Hexagonal NaMgPt4 from first principles

This crystal was built from LiMgPt4 (P-6; itself made from MgPt2 by substitution) by replacing Li by Na.

Structure relaxed by PBEsol in the program VASP. Relaxed separately: the machine-learned potential SevenNet-0.

Computing times, on virtual CPUs of a shared server
Method | k-points | One run
PBEsol (VASP) | 9×9×8 | 69 s on 1 CPU
LAK (VASP) | 9×9×8 | 4.1 min on 1 CPU
SevenNet-0 | n/a | under 1 s on 1 CPU
One run is the wall time to compute the 6-atom cell from scratch, at fixed geometry with those k-points, plus any analysis of its bands, orbitals and charges, which differs between methods.

The density of states is a broadened average over interpolated bands, and can be 20% or more from the value at the Fermi level itself.

Formation energy (eV/atom): PBEsol gives −0.288, SevenNet-0 gives −0.377
Volume per atom (Å³): PBEsol gives 15.42, SevenNet-0 gives 16.11
Bulk modulus (GPa): SevenNet-0 gives 137
Density of states at E_F (states/eV per atom): PBEsol gives 0.50

It has no band gap in PBEsol, and the states at the Fermi level are mainly Pt d.

At 0 K, SevenNet-0 finds no imaginary vibration in a supercell of 48 atoms.

The crystal is hexagonal (P-6). Its primitive cell in extended XYZ format, in Å:
6
Lattice="-2.4006 4.158 0 -2.4006 -4.158 0 0 0 4.6357" pbc="T T T"
Na -2.401 -1.386 2.318
Mg 0 0 2.318
Pt -2.401 1.386 2.318
Pt -3.214 0.031 0
Pt -3.168 2.768 0
Pt -0.82 1.359 0